Relaxed structures: TaPtAl

In TaPtAl, a fraction x of the Al atoms was replaced by In. Every composition used one cell of 12 atoms with 4 of these sites, and the atoms and the lattice relaxed.

TaPtAl (F-43m), relaxed in HSE06:
{"group": "F-43m", "cell": {"a": 6.023}, "sites": [["Al", "4b", 0, 0, 0.5], ["Pt", "4d", 0.25, 0.25, 0.75], ["Ta", "4a", 0, 0, 0]]}

TaPtAl (F-43m), relaxed in PBEsol:
{"group": "F-43m", "cell": {"a": 6.012}, "sites": [["Al", "4b", 0, 0, 0.5], ["Pt", "4d", 0.25, 0.25, 0.75], ["Ta", "4a", 0, 0, 0]]}

TaPtAl (F-43m), relaxed in r2SCAN+SOC:
{"group": "F-43m", "cell": {"a": 6.03}, "sites": [["Al", "4b", 0, 0, 0.5], ["Pt", "4d", 0.25, 0.25, 0.75], ["Ta", "4a", 0, 0, 0]]}

Ta4Pt4Al3In (P-43m), relaxed in PBEsol:
{"group": "P-43m", "cell": {"a": 6.057}, "sites": [["Al", "3d", 0, 0, 0.5], ["In", "1b", 0.5, 0.5, 0.5], ["Pt", "4e", 0.2444, 0.2444, 0.7556], ["Ta", "1a", 0, 0, 0], ["Ta", "3c", 0, 0.5, 0.5]]}

Ta4Pt4Al3In (P-43m), relaxed in r2SCAN:
{"group": "P-43m", "cell": {"a": 6.082}, "sites": [["Al", "3d", 0, 0, 0.5], ["In", "1b", 0.5, 0.5, 0.5], ["Pt", "4e", 0.2444, 0.2444, 0.7556], ["Ta", "1a", 0, 0, 0], ["Ta", "3c", 0, 0.5, 0.5]]}

Ta4Pt4Al3In (P-43m), relaxed in r2SCAN+SOC:
{"group": "P-43m", "cell": {"a": 6.078}, "sites": [["Al", "3d", 0, 0, 0.5], ["In", "1b", 0.5, 0.5, 0.5], ["Pt", "4e", 0.2444, 0.2444, 0.7556], ["Ta", "1a", 0, 0, 0], ["Ta", "3c", 0, 0.5, 0.5]]}

Ta2Pt2AlIn (P-4m2), relaxed in PBEsol:
{"group": "P-4m2", "cell": {"a": 4.311, "c": 6.114}, "sites": [["Al", "1b", 0.5, 0.5, 0], ["In", "1d", 0, 0, 0.5], ["Pt", "2g", 0, 0.5, 0.2377], ["Ta", "1a", 0, 0, 0], ["Ta", "1c", 0.5, 0.5, 0.5]]}

Ta2Pt2AlIn (P-4m2), relaxed in r2SCAN:
{"group": "P-4m2", "cell": {"a": 4.33, "c": 6.141}, "sites": [["Al", "1b", 0.5, 0.5, 0], ["In", "1d", 0, 0, 0.5], ["Pt", "2g", 0, 0.5, 0.2375], ["Ta", "1a", 0, 0, 0], ["Ta", "1c", 0.5, 0.5, 0.5]]}

Ta2Pt2AlIn (P-4m2), relaxed in r2SCAN+SOC:
{"group": "P-4m2", "cell": {"a": 4.326, "c": 6.137}, "sites": [["Al", "1b", 0.5, 0.5, 0], ["In", "1d", 0, 0, 0.5], ["Pt", "2g", 0, 0.5, 0.2376], ["Ta", "1a", 0, 0, 0], ["Ta", "1c", 0.5, 0.5, 0.5]]}

Ta4Pt4AlIn3 (P-43m), relaxed in PBEsol:
{"group": "P-43m", "cell": {"a": 6.147}, "sites": [["Al", "1a", 0, 0, 0], ["In", "3c", 0, 0.5, 0.5], ["Pt", "4e", 0.2431, 0.2431, 0.2431], ["Ta", "1b", 0.5, 0.5, 0.5], ["Ta", "3d", 0, 0, 0.5]]}

Ta4Pt4AlIn3 (P-43m), relaxed in r2SCAN:
{"group": "P-43m", "cell": {"a": 6.176}, "sites": [["Al", "1a", 0, 0, 0], ["In", "3c", 0, 0.5, 0.5], ["Pt", "4e", 0.243, 0.243, 0.243], ["Ta", "1b", 0.5, 0.5, 0.5], ["Ta", "3d", 0, 0, 0.5]]}

Ta4Pt4AlIn3 (P-43m), relaxed in r2SCAN+SOC:
{"group": "P-43m", "cell": {"a": 6.172}, "sites": [["Al", "1a", 0, 0, 0], ["In", "3c", 0, 0.5, 0.5], ["Pt", "4e", 0.243, 0.243, 0.243], ["Ta", "1b", 0.5, 0.5, 0.5], ["Ta", "3d", 0, 0, 0.5]]}

TaPtIn (F-43m), relaxed in HSE06:
{"group": "F-43m", "cell": {"a": 6.212}, "sites": [["In", "4b", 0, 0, 0.5], ["Pt", "4d", 0.25, 0.25, 0.75], ["Ta", "4a", 0, 0, 0]]}

TaPtIn (F-43m), relaxed in PBEsol:
{"group": "F-43m", "cell": {"a": 6.192}, "sites": [["In", "4b", 0, 0, 0.5], ["Pt", "4d", 0.25, 0.25, 0.75], ["Ta", "4a", 0, 0, 0]]}

TaPtIn (F-43m), relaxed in r2SCAN+SOC:
{"group": "F-43m", "cell": {"a": 6.219}, "sites": [["In", "4b", 0, 0, 0.5], ["Pt", "4d", 0.25, 0.25, 0.75], ["Ta", "4a", 0, 0, 0]]}
